Relaxed structures: Ga2AlN2P

One point defect at a time was put into Ga2AlN2P: N vacancy (next to 1 Al and 3 Ga); Al vacancy. The perfect cell has 36 atoms. Its lattice was held, and the atoms relaxed.

Ga2AlN2P (P63mc), relaxed in r2SCAN+D4:
{"group": "P6_3mc", "cell": {"a": 3.355, "c": 16.653}, "sites": [["Al", "2b", "1/3", "2/3", 0.1671], ["Ga", "2b", "1/3", "2/3", 0.5195], ["Ga", "2b", "1/3", "2/3", 0.815], ["N", "2b", "1/3", "2/3", 0.2803], ["N", "2b", "1/3", "2/3", 0.6371], ["P", "2b", "1/3", "2/3", 0.9559]]}

A neutral N vacancy (next to 1 Al and 3 Ga) in Ga2AlN2P (P63mc), 36-atom cell, relaxed in r2SCAN:
{"group": "P31m", "cell": {"a": 5.829, "c": 16.719}, "sites": [["Al", "1a", 0, 0, 0.1734], ["Al", "2b", "1/3", "2/3", 0.1679], ["Al", "3c", 0, 0.334, 0.6668], ["Ga", "1a", 0, 0, 0.52], ["Ga", "1a", 0, 0, 0.8145], ["Ga", "2b", "1/3", "2/3", 0.5186], ["Ga", "2b", "1/3", "2/3", 0.8155], ["Ga", "3c", 0, 0.3308, 0.0201], ["Ga", "3c", 0, 0.3368, 0.3128], ["N", "1a", 0, 0, 0.6373], ["N", "2b", "1/3", "2/3", 0.2803], ["N", "2b", "1/3", "2/3", 0.6368], ["N", "3c", 0, 0.3314, 0.1378], ["N", "3c", 0, 0.3337, 0.7801], ["P", "1a", 0, 0, 0.9551], ["P", "2b", "1/3", "2/3", 0.9569], ["P", "3c", 0, 0.3319, 0.4548]]}

A neutral N vacancy (next to 1 Al and 3 Ga) in Ga2AlN2P (P63mc), 36-atom cell, relaxed in PBEsol:
{"group": "P31m", "cell": {"a": 5.82, "c": 16.728}, "sites": [["Al", "1a", 0, 0, 0.1756], ["Al", "2b", "1/3", "2/3", 0.1684], ["Al", "3c", 0, 0.3341, 0.6667], ["Ga", "1a", 0, 0, 0.5209], ["Ga", "1a", 0, 0, 0.8137], ["Ga", "2b", "1/3", "2/3", 0.5193], ["Ga", "2b", "1/3", "2/3", 0.8148], ["Ga", "3c", 0, 0.3305, 0.0213], ["Ga", "3c", 0, 0.3315, 0.3109], ["N", "1a", 0, 0, 0.6379], ["N", "2b", "1/3", "2/3", 0.2809], ["N", "2b", "1/3", "2/3", 0.6371], ["N", "3c", 0, 0.3315, 0.1382], ["N", "3c", 0, 0.3338, 0.7802], ["P", "1a", 0, 0, 0.9544], ["P", "2b", "1/3", "2/3", 0.9563], ["P", "3c", 0, 0.3314, 0.4538]]}

A neutral N vacancy (next to 1 Al and 3 Ga) in Ga2AlN2P (P63mc), 36-atom cell, relaxed in r2SCAN+D4:
{"group": "P31m", "cell": {"a": 5.811, "c": 16.653}, "sites": [["Al", "1a", 0, 0, 0.8259], ["Al", "2b", "1/3", "2/3", 0.832], ["Al", "3c", 0, 0.6659, 0.3332], ["Ga", "1a", 0, 0, 0.1857], ["Ga", "1a", 0, 0, 0.4799], ["Ga", "2b", "1/3", "2/3", 0.1845], ["Ga", "2b", "1/3", "2/3", 0.4815], ["Ga", "3c", 0, 0.6646, 0.6875], ["Ga", "3c", 0, 0.6695, 0.9797], ["N", "1a", 0, 0, 0.3625], ["N", "2b", "1/3", "2/3", 0.3632], ["N", "2b", "1/3", "2/3", 0.7195], ["N", "3c", 0, 0.6662, 0.2198], ["N", "3c", 0, 0.6687, 0.862], ["P", "1a", 0, 0, 0.0452], ["P", "2b", "1/3", "2/3", 0.0432], ["P", "3c", 0, 0.6684, 0.5455]]}

A neutral Al vacancy in Ga2AlN2P (P63mc), 36-atom cell, relaxed in r2SCAN:
{"group": "P31m", "cell": {"a": 5.829, "c": 16.719}, "sites": [["Al", "2b", "1/3", "2/3", 0.1668], ["Al", "3c", 0, 0.3313, 0.6682], ["Ga", "1a", 0, 0, 0.5205], ["Ga", "1a", 0, 0, 0.8169], ["Ga", "2b", "1/3", "2/3", 0.5236], ["Ga", "2b", "1/3", "2/3", 0.8136], ["Ga", "3c", 0, 0.3243, 0.3013], ["Ga", "3c", 0, 0.3389, 0.0291], ["N", "1a", 0, 0, 0.2901], ["N", "1a", 0, 0, 0.6378], ["N", "2b", "1/3", "2/3", 0.2808], ["N", "2b", "1/3", "2/3", 0.6403], ["N", "3c", 0, 0.3305, 0.7806], ["N", "3c", 0, 0.4136, 0.134], ["P", "1a", 0, 0, 0.9606], ["P", "2b", "1/3", "2/3", 0.9524], ["P", "3c", 0, 0.337, 0.454]]}

A neutral Al vacancy in Ga2AlN2P (P63mc), 36-atom cell, relaxed in PBEsol:
{"group": "P31m", "cell": {"a": 5.82, "c": 16.728}, "sites": [["Al", "2b", "1/3", "2/3", 0.1666], ["Al", "3c", 0, 0.3315, 0.6679], ["Ga", "1a", 0, 0, 0.5204], ["Ga", "1a", 0, 0, 0.8162], ["Ga", "2b", "1/3", "2/3", 0.5239], ["Ga", "2b", "1/3", "2/3", 0.8136], ["Ga", "3c", 0, 0.3243, 0.3005], ["Ga", "3c", 0, 0.3369, 0.0298], ["N", "1a", 0, 0, 0.2909], ["N", "1a", 0, 0, 0.6377], ["N", "2b", "1/3", "2/3", 0.2811], ["N", "2b", "1/3", "2/3", 0.6406], ["N", "3c", 0, 0.3307, 0.7808], ["N", "3c", 0, 0.4066, 0.1351], ["P", "1a", 0, 0, 0.9593], ["P", "2b", "1/3", "2/3", 0.9527], ["P", "3c", 0, 0.3375, 0.453]]}

A neutral Al vacancy in Ga2AlN2P (P63mc), 36-atom cell, relaxed in r2SCAN+D4:
{"group": "P31m", "cell": {"a": 5.811, "c": 16.653}, "sites": [["Al", "2b", "1/3", "2/3", 0.833], ["Al", "3c", 0, 0.6686, 0.3319], ["Ga", "1a", 0, 0, 0.1834], ["Ga", "1a", 0, 0, 0.4797], ["Ga", "2b", "1/3", "2/3", 0.1864], ["Ga", "2b", "1/3", "2/3", 0.4766], ["Ga", "3c", 0, 0.6622, 0.9705], ["Ga", "3c", 0, 0.6758, 0.6991], ["N", "1a", 0, 0, 0.3622], ["N", "1a", 0, 0, 0.71], ["N", "2b", "1/3", "2/3", 0.3597], ["N", "2b", "1/3", "2/3", 0.7189], ["N", "3c", 0, 0.5894, 0.8653], ["N", "3c", 0, 0.6694, 0.2193], ["P", "1a", 0, 0, 0.0398], ["P", "2b", "1/3", "2/3", 0.0473], ["P", "3c", 0, 0.663, 0.5465]]}
